Relaxed structures: LaAlO3

A uniaxial stress strained LaAlO3 along [1-100]. Positive strain is tensile. The atoms and the rest of the lattice relaxed, so that the only stress is the imposed one.

LaAlO3 (R-3c), relaxed in LDA (VASP):
{"group": "R-3c", "cell": {"a": 5.309, "c": 12.949}, "sites": [["Al", "6b", 0, 0, 0], ["La", "6a", 0, 0, 0.25], ["O", "18e", 0, 0.4676, 0.25]]}

LaAlO3 (R-3c), +0.8% uniaxial strain along [1-100], relaxed in LDA (VASP):
{"group": "C2/c", "cell": {"a": 9.184, "b": 5.286, "c": 5.294, "beta": 124.63}, "sites": [["Al", "4d", 0.25, 0.25, 0.5], ["La", "4e", 0, 0.2502, 0.75], ["O", "4e", 0, 0.2682, 0.25], ["O", "8f", 0.2411, 0.0266, 0.2145]]}

LaAlO3 (R-3c), +0.8% uniaxial strain along [1-100], relaxed in PBE (SIESTA):
{"group": "C2/c", "cell": {"a": 9.367, "b": 5.401, "c": 5.407, "beta": 124.65}, "sites": [["Al", "4d", 0.25, 0.25, 0.5], ["La", "4e", 0, 0.2498, 0.75], ["O", "4e", 0, 0.2266, 0.25], ["O", "8f", 0.2385, 0.4757, 0.2141]]}

LaAlO3 (R-3c), +1.6% uniaxial strain along [1-100], relaxed in LDA (VASP):
{"group": "C2/c", "cell": {"a": 9.187, "b": 5.276, "c": 5.298, "beta": 124.18}, "sites": [["Al", "4d", 0.25, 0.25, 0.5], ["La", "4e", 0, 0.2503, 0.75], ["O", "4e", 0, 0.231, 0.25], ["O", "8f", 0.2405, 0.4719, 0.2124]]}

LaAlO3 (R-3c), +1.6% uniaxial strain along [1-100], relaxed in PBE (SIESTA):
{"group": "C2/c", "cell": {"a": 9.373, "b": 5.39, "c": 5.411, "beta": 124.21}, "sites": [["Al", "4d", 0.25, 0.25, 0.5], ["La", "4e", 0, 0.2505, 0.75], ["O", "4e", 0, 0.2262, 0.25], ["O", "8f", 0.238, 0.4742, 0.2121]]}

LaAlO3 (R-3c), +2.4% uniaxial strain along [1-100], relaxed in LDA (VASP):
{"group": "C2/c", "cell": {"a": 9.19, "b": 5.265, "c": 5.302, "beta": 123.73}, "sites": [["Al", "4d", 0.25, 0.25, 0.5], ["La", "4e", 0, 0.2509, 0.75], ["O", "4e", 0, 0.2301, 0.25], ["O", "8f", 0.2398, 0.4707, 0.2105]]}

LaAlO3 (R-3c), +2.4% uniaxial strain along [1-100], relaxed in PBE (SIESTA):
{"group": "C2/c", "cell": {"a": 9.379, "b": 5.379, "c": 5.416, "beta": 123.76}, "sites": [["Al", "4d", 0.25, 0.25, 0.5], ["La", "4e", 0, 0.251, 0.75], ["O", "4e", 0, 0.2259, 0.25], ["O", "8f", 0.2377, 0.4729, 0.2105]]}

LaAlO3 (R-3c), +2.4% uniaxial strain along [1-100], other dimensions held, relaxed in LDA (VASP):
{"group": "C2/c", "cell": {"a": 9.185, "b": 5.309, "c": 5.337, "beta": 123.99}, "sites": [["Al", "4d", 0.25, 0.25, 0.5], ["La", "4e", 0, 0.2506, 0.75], ["O", "4e", 0, 0.2219, 0.25], ["O", "8f", 0.2358, 0.4734, 0.2091]]}

LaAlO3 (R-3c), +2.4% uniaxial strain along [1-100], other dimensions held, relaxed in PBE (SIESTA):
{"group": "C2/c", "cell": {"a": 9.379, "b": 5.419, "c": 5.449, "beta": 124.02}, "sites": [["Al", "4d", 0.25, 0.25, 0.5], ["La", "4e", 0, 0.2506, 0.75], ["O", "4e", 0, 0.2219, 0.25], ["O", "8f", 0.2358, 0.474, 0.2095]]}
